InB3N2Sb2 (Pmm2)

This crystal was derived from AlB3N2As2 (Pmm2; itself made from BN by substitution) by replacing Al by In, then replacing As by Sb.

The geometry is from r2SCAN+rVV10 (VASP, 520 eV cutoff) under symmetry constraints.

Computing times, on virtual CPUs of a shared AMD EPYC server
Method | k-points | One run
r2SCAN+rVV10 (VASP) | 12×6×7 | 6.4 min on 1 CPU
LAK (VASP) | 12×6×7 | 7.4 min on 1 CPU
TM (VASP) | 12×6×7 | 5.1 min on 1 CPU
HSE06 (VASP) | 7×3×4 | 5.2 min on 16 CPUs
HSEsol (VASP) | 7×3×4 | 5.1 min on 16 CPUs
One run is the wall time to compute the 8-atom cell from scratch, at fixed geometry with those k-points, plus any analysis of its bands, orbitals and charges, which differs between methods.

A machine-learned potential finds that this structure, once disturbed, distorts and gains at least 631 meV per atom. The density of states is a broadened average over interpolated bands, and can be 20% or more from the value at the Fermi level itself.

The crystal is orthorhombic (Pmm2). Its primitive cell in POSCAR format:
InB3N2Sb2
1.0
3.4891 0 0
0 6.4111 0
0 0 6.0406
B N In Sb
3 2 1 2
Direct
0 0 0.0334
0.5 0.5 0.4386
0.5 0 0.5314
0 0.5 0.5854
0.5 0.5 0.2061
0 0.5 0.9733
0.5 0 0.8639
0 0 0.3679

Formation energy (eV/atom): r2SCAN+rVV10 gives 0.841
Volume per atom (Å³): r2SCAN+rVV10 gives 16.89
Density of states at E_F (states/eV per atom): r2SCAN+rVV10 gives 0.09

It has no band gap in r2SCAN+rVV10.

In r2SCAN+rVV10 it is unstable against its elements.